Relaxed structures: Zr2Sn2S5Se3

In Zr2Sn2S5Se3, one S atom in 20 (site 4 of 5) was replaced by P or As. All runs used one cell of 48 atoms, in which the atoms and the lattice relaxed.

Zr2Sn2S5Se3 (P3m1), relaxed in r2SCAN+D3(BJ):
{"group": "P3m1", "cell": {"a": 3.723, "c": 24.015}, "sites": [["S", "1b", "1/3", "2/3", 0.0692], ["S", "1b", "1/3", "2/3", 0.3106], ["S", "1c", "2/3", "1/3", 0.1927], ["S", "1c", "2/3", "1/3", 0.4343], ["S", "1c", "2/3", "1/3", 0.6838], ["Se", "1b", "1/3", "2/3", 0.5595], ["Se", "1b", "1/3", "2/3", 0.8107], ["Se", "1c", "2/3", "1/3", 0.9424], ["Sn", "1a", 0, 0, 0.009], ["Sn", "1a", 0, 0, 0.744], ["Zr", "1a", 0, 0, 0.2516], ["Zr", "1a", 0, 0, 0.4921]]}

Zr2Sn2S5Se3 (P3m1), relaxed in rVV10:
{"group": "P3m1", "cell": {"a": 3.784, "c": 23.805}, "sites": [["S", "1b", "1/3", "2/3", 0.3183], ["S", "1b", "1/3", "2/3", 0.5662], ["S", "1b", "1/3", "2/3", 0.8083], ["S", "1c", "2/3", "1/3", 0.6889], ["S", "1c", "2/3", "1/3", 0.9288], ["Se", "1b", "1/3", "2/3", 0.0603], ["Se", "1c", "2/3", "1/3", 0.1867], ["Se", "1c", "2/3", "1/3", 0.4389], ["Sn", "1a", 0, 0, 0.2559], ["Sn", "1a", 0, 0, 0.9911], ["Zr", "1a", 0, 0, 0.5079], ["Zr", "1a", 0, 0, 0.7486]]}

P substituting for S (site 4 of 5) in Zr2Sn2S5Se3 (P3m1), 1 in 20, spin-polarized, relaxed in r2SCAN+D3(BJ):
{"group": "P3m1", "cell": {"a": 7.461, "c": 23.79}, "sites": [["P", "1a", 0, 0, 0.1889], ["S", "1a", 0, 0, 0.433], ["S", "1a", 0, 0, 0.6839], ["S", "1c", "2/3", "1/3", 0.0714], ["S", "1c", "2/3", "1/3", 0.3098], ["S", "3d", 0.0018, 0.5009, 0.1906], ["S", "3d", 0.1656, 0.3311, 0.0721], ["S", "3d", 0.1658, 0.3317, 0.3092], ["S", "3d", 0.5001, 0.0001, 0.6839], ["S", "3d", 0.5001, 0.0001, 0.4329], ["Se", "1a", 0, 0, 0.9438], ["Se", "1c", "2/3", "1/3", 0.559], ["Se", "1c", "2/3", "1/3", 0.8119], ["Se", "3d", 0.0011, 0.5005, 0.9441], ["Se", "3d", 0.1667, 0.3334, 0.8118], ["Se", "3d", 0.1668, 0.3336, 0.559], ["Sn", "1b", "1/3", "2/3", 0.0118], ["Sn", "1b", "1/3", "2/3", 0.7446], ["Sn", "3d", 0.3333, 0.1666, 0.7446], ["Sn", "3d", 0.3333, 0.1667, 0.011], ["Zr", "1b", "1/3", "2/3", 0.2495], ["Zr", "1b", "1/3", "2/3", 0.491], ["Zr", "3d", 0.3332, 0.1666, 0.4911], ["Zr", "3d", 0.3351, 0.1676, 0.2501]]}

P substituting for S (site 4 of 5) in Zr2Sn2S5Se3 (P3m1), 1 in 20, spin-polarized, relaxed in rVV10:
{"group": "P3m1", "cell": {"a": 7.58, "c": 23.585}, "sites": [["P", "1a", 0, 0, 0.1874], ["S", "1a", 0, 0, 0.4328], ["S", "1a", 0, 0, 0.6817], ["S", "1c", "2/3", "1/3", 0.073], ["S", "1c", "2/3", "1/3", 0.3103], ["S", "3d", 0.0017, 0.5008, 0.19], ["S", "3d", 0.1655, 0.3311, 0.0736], ["S", "3d", 0.1666, 0.3333, 0.3104], ["S", "3d", 0.5001, 0.0002, 0.6817], ["S", "3d", 0.5001, 0.0002, 0.4326], ["Se", "1a", 0, 0, 0.9406], ["Se", "1c", "2/3", "1/3", 0.5609], ["Se", "1c", "2/3", "1/3", 0.8145], ["Se", "3d", 0.0006, 0.5003, 0.9408], ["Se", "3d", 0.1667, 0.3335, 0.8144], ["Se", "3d", 0.1668, 0.3336, 0.5608], ["Sn", "1b", "1/3", "2/3", 0.0111], ["Sn", "1b", "1/3", "2/3", 0.7446], ["Sn", "3d", 0.3333, 0.1666, 0.7447], ["Sn", "3d", 0.3333, 0.1666, 0.0105], ["Zr", "1b", "1/3", "2/3", 0.2493], ["Zr", "1b", "1/3", "2/3", 0.4911], ["Zr", "3d", 0.3316, 0.1658, 0.2502], ["Zr", "3d", 0.3333, 0.1666, 0.4912]]}

As substituting for S (site 4 of 5) in Zr2Sn2S5Se3 (P3m1), 1 in 20, spin-polarized, relaxed in r2SCAN+D3(BJ):
{"group": "P3m1", "cell": {"a": 7.463, "c": 23.834}, "sites": [["As", "1a", 0, 0, 0.1836], ["S", "1a", 0, 0, 0.4334], ["S", "1a", 0, 0, 0.6841], ["S", "1c", "2/3", "1/3", 0.0713], ["S", "1c", "2/3", "1/3", 0.3103], ["S", "3d", 0.0015, 0.5008, 0.1909], ["S", "3d", 0.1656, 0.3312, 0.309], ["S", "3d", 0.1659, 0.3318, 0.0719], ["S", "3d", 0.5, 0, 0.4333], ["S", "3d", 0.5, 0, 0.6841], ["Se", "1a", 0, 0, 0.944], ["Se", "1c", "2/3", "1/3", 0.5591], ["Se", "1c", "2/3", "1/3", 0.8118], ["Se", "3d", 0.1667, 0.3334, 0.8117], ["Se", "3d", 0.1667, 0.3334, 0.5591], ["Se", "3d", 0.5, 0, 0.944], ["Sn", "1b", "1/3", "2/3", 0.011], ["Sn", "1b", "1/3", "2/3", 0.7447], ["Sn", "3d", 0.3333, 0.1667, 0.7447], ["Sn", "3d", 0.3334, 0.1667, 0.011], ["Zr", "1b", "1/3", "2/3", 0.2497], ["Zr", "1b", "1/3", "2/3", 0.4914], ["Zr", "3d", 0.3332, 0.1666, 0.4914], ["Zr", "3d", 0.3374, 0.1687, 0.2506]]}

As substituting for S (site 4 of 5) in Zr2Sn2S5Se3 (P3m1), 1 in 20, spin-polarized, relaxed in rVV10:
{"group": "P3m1", "cell": {"a": 7.578, "c": 23.673}, "sites": [["As", "1a", 0, 0, 0.1808], ["S", "1a", 0, 0, 0.4334], ["S", "1a", 0, 0, 0.6819], ["S", "1c", "2/3", "1/3", 0.0726], ["S", "1c", "2/3", "1/3", 0.3112], ["S", "3d", 0.0001, 0.5, 0.6819], ["S", "3d", 0.0013, 0.5006, 0.1906], ["S", "3d", 0.1662, 0.3324, 0.0729], ["S", "3d", 0.1664, 0.3328, 0.3105], ["S", "3d", 0.5, 0.0001, 0.4333], ["Se", "1a", 0, 0, 0.9406], ["Se", "1c", "2/3", "1/3", 0.5611], ["Se", "1c", "2/3", "1/3", 0.8142], ["Se", "3d", 0.1666, 0.3333, 0.8142], ["Se", "3d", 0.1668, 0.3335, 0.5611], ["Se", "3d", 0.5005, 0.0011, 0.9404], ["Sn", "1b", "1/3", "2/3", 0.0097], ["Sn", "1b", "1/3", "2/3", 0.7446], ["Sn", "3d", 0.3333, 0.1667, 0.7446], ["Sn", "3d", 0.3334, 0.1667, 0.0102], ["Zr", "1b", "1/3", "2/3", 0.2495], ["Zr", "1b", "1/3", "2/3", 0.4917], ["Zr", "3d", 0.3332, 0.1666, 0.4917], ["Zr", "3d", 0.3347, 0.1673, 0.2515]]}
